Triclinic Tl2SnSe3 from first principles

The starting structure is that of K2SnSe3 (P-1), with K replaced by Tl.

We optimised the atoms and lattice with plane-wave PBEsol in VASP, keeping the symmetry. We then ran the hybrid HSE06@PBE (GPAW) on the result. For comparison we relaxed it with the machine-learned potential PET-OMAD-S.

Computing times, on virtual CPUs of a shared server
Method | k-points | One run
PBEsol (VASP) | 4×4×3 | not given
GLLB-SC (GPAW) | 4×4×3 | 4 min on 2 CPUs
HSE06@PBE (GPAW) | 2×2×2 | 2 min on 4 CPUs
PET-OMAD-S | n/a | under 1 s on 1 CPU
One run is the wall time to compute the 12-atom cell from scratch, at fixed geometry with those k-points, plus any analysis of its bands, orbitals and charges, which differs between methods.

The HSE06@PBE k-mesh misses a band edge, which was reached by a step of 0.50 eV along the PBEsol bands. Spin-orbit coupling is left out of the properties listed below, though the crystal holds Tl. In PBEsol, the conduction edge lies off the points of symmetry and was only roughly located, which at times puts the electron mass 10% or more off. In PBEsol, the valence edge lies off the points of symmetry and was only roughly located, which at times puts the hole mass 10% or more off.

The crystal is triclinic (P-1). Its primitive cell in extended XYZ format, in Å:
12
Lattice="1.3611 -0.2212 6.3296 7.1619 0.009 0.019 1.5344 7.7383 1.2407" pbc="T T T"
Se 4.823 5.259 5.035
Se 8.261 3.266 5.377
Se 8.501 7.337 6.367
Se 5.234 2.267 2.554
Se 1.556 0.189 1.222
Se 1.797 4.26 2.212
Sn 2.639 5.172 6.254
Sn 7.418 2.354 1.335
Tl 7.345 6.933 3.512
Tl 2.713 0.593 4.077
Tl 4.896 5.411 1.534
Tl 5.161 2.116 6.056

Property | Method and value
Band gap (eV) | PBEsol gives 0.60, HSE06@PBE gives 1.14
Formation energy (eV/atom) | PBEsol gives −0.337, PET-OMAD-S gives −0.340
Volume per atom (Å³) | PBEsol gives 29.37, PET-OMAD-S gives 29.29
Bulk modulus (GPa) | PET-OMAD-S gives 17
Harmonic-mean electron mass (m_e) | PBEsol gives 0.259
Harmonic-mean hole mass (m_e) | PBEsol gives 0.35

In PBEsol the gap is indirect; the valence edge is mainly Se p and Tl s; the conduction edge is mainly Se p and Sn s.

At 0 K, PET-OMAD-S finds no imaginary vibration in a supercell of 24 atoms.